Computed properties of Ba3NiRu2Ir3Sb2As4 (P1)

Ba3NiRu2Ir3Sb2As4 was built from BaRuIrAs2 (I-4m2) by replacing 33.3% of the Ru by Ni in an ordered pattern, then replacing 33.3% of the As by Sb in an ordered pattern.

Method
r2SCAN: meta-GGA DFT, gave the structure
HSE06: hybrid DFT, at the r2SCAN geometry

Computing times, on virtual CPUs of a shared AMD EPYC server
Method | k-points | One run
r2SCAN | 6×6×6 | 3.7 min on 6 CPUs
r2SCAN+rVV10 | 6×6×6 | 3.5 min on 4 CPUs
HSE06 | 6×6×6 | 3.9 min on 16 CPUs
One run is the wall time to compute the 15-atom cell from scratch, at fixed geometry with those k-points, plus any analysis of its bands, orbitals and charges, which differs between methods.

The properties listed below are for a state with no moment on Ni. HSE06 tends to make a metal's bands too wide and its moments too large, so a GGA is often nearer to measurement. The density of states is a broadened average over interpolated bands, and can be 20% or more from the value at the Fermi level itself. The k-mesh alone can make changes of about 3% in the density of states, so its trend here is hardly resolved.

Properties
Formation energy (eV/atom): r2SCAN gives −0.691
Volume per atom (Å³): r2SCAN gives 22.57
Density of states within 0.4 eV of E_F (states/eV per atom): r2SCAN gives 0.55, HSE06 gives 0.44

It has no band gap in r2SCAN. It has none in HSE06 either.

Stability
At 0 K, the machine-learned potential PET-OMat-S finds a vibration that is very soft or unstable. Its r2SCAN energy of mixing from Ba3NiRu2Ir3As6 and Ba3NiRu2Ir3Sb6 in the F222 structure is +13 meV/atom.

Structure
The crystal is triclinic (P1). Its primitive cell in extended XYZ format, in Å:
15
Lattice="-0.0029 0.0008 5.9442 -3.7934 -5.2515 -2.9709 7.058 -5.242 2.9679" pbc="T T T"
As 4.364 -8.896 2.977
As -0.325 -5.417 2.971
As 3.591 -5.064 2.945
As 5.893 -6.825 5.954
Sb 2.026 -7.296 0.013
Sb 1.284 -3.218 5.933
Ni 4.057 -6.984 1.55
Ru -0.793 -3.503 1.522
Ru 1.646 -5.259 4.391
Ba 7.05 -5.252 2.968
Ba -1.463 -6.871 -0.003
Ba 4.749 -3.631 5.951
Ir 4.052 -6.944 4.389
Ir -0.822 -3.516 4.427
Ir 1.637 -5.259 1.535